Relaxed structures: CaZrC4

Biaxial strain was applied to CaZrC4 in the (001) plane. Positive strain is tensile. Indices refer to the conventional cell of the ordered crystal (P-1). On the tetragonal axes of the simpler crystal in which Ca and Zr aren't told apart, (001) is of the type {101}. The atoms and the rest of the lattice relaxed, so that the only stress is the imposed one.

CaZrC4 (P-1), +1.2% biaxial strain in the (001) plane, relaxed in PBEsol (VASP):
{"group": "P-1", "cell": {"a": 3.557, "b": 3.962, "c": 6.356, "alpha": 84.22, "beta": 73.79, "gamma": 63.39}, "sites": [["C", "2i", 0.3744, 0.92, 0.3313], ["C", "2i", 0.4104, 0.4082, 0.7711], ["Ca", "1a", 0, 0, 0], ["Zr", "1g", 0, 0.5, 0.5]]}

CaZrC4 (P-1), +2.4% biaxial strain in the (001) plane, relaxed in PBEsol (VASP):
{"group": "P-1", "cell": {"a": 3.6, "b": 4.009, "c": 6.282, "alpha": 84.57, "beta": 73.38, "gamma": 63.39}, "sites": [["C", "2i", 0.3742, 0.92, 0.3316], ["C", "2i", 0.4109, 0.4083, 0.7698], ["Ca", "1a", 0, 0, 0], ["Zr", "1g", 0, 0.5, 0.5]]}

CaZrC4 (P-1), +3.6% biaxial strain in the (001) plane, relaxed in PBEsol (VASP):
{"group": "P-1", "cell": {"a": 3.642, "b": 4.056, "c": 6.214, "alpha": 84.91, "beta": 72.97, "gamma": 63.39}, "sites": [["C", "2i", 0.3742, 0.9202, 0.3316], ["C", "2i", 0.4115, 0.4083, 0.7685], ["Ca", "1a", 0, 0, 0], ["Zr", "1g", 0, 0.5, 0.5]]}

CaZrC4 (P-1), +3.6% biaxial strain in the (001) plane, other dimensions held, relaxed in PBEsol (VASP):
{"group": "P-1", "cell": {"a": 3.642, "b": 4.056, "c": 6.453, "alpha": 83.66, "beta": 73.63, "gamma": 63.39}, "sites": [["C", "2i", 0.3716, 0.9234, 0.3335], ["C", "2i", 0.4179, 0.3981, 0.7661], ["Ca", "1a", 0, 0, 0], ["Zr", "1g", 0, 0.5, 0.5]]}
